Relaxed structures: ScCu2InO4

In ScCu2InO4, every In atom was replaced by Al or Ga. Each began in the structure of ScCu2InO4, and the atoms and the lattice relaxed within its symmetry.

ScCu2GaO4 (C2/m), held on the lattice of ScCu2InO4, relaxed in PBEsol (VASP):
{"group": "C2/m", "cell": {"a": 11.592, "b": 3.256, "c": 5.67, "beta": 99.56}, "sites": [["Cu", "4i", 0.249, 0, 0.2731], ["Ga", "2c", 0, 0, 0.5], ["O", "4i", 0.0858, 0, 0.2095], ["O", "4i", 0.0882, 0.5, 0.6828], ["Sc", "2b", 0, 0.5, 0]]}
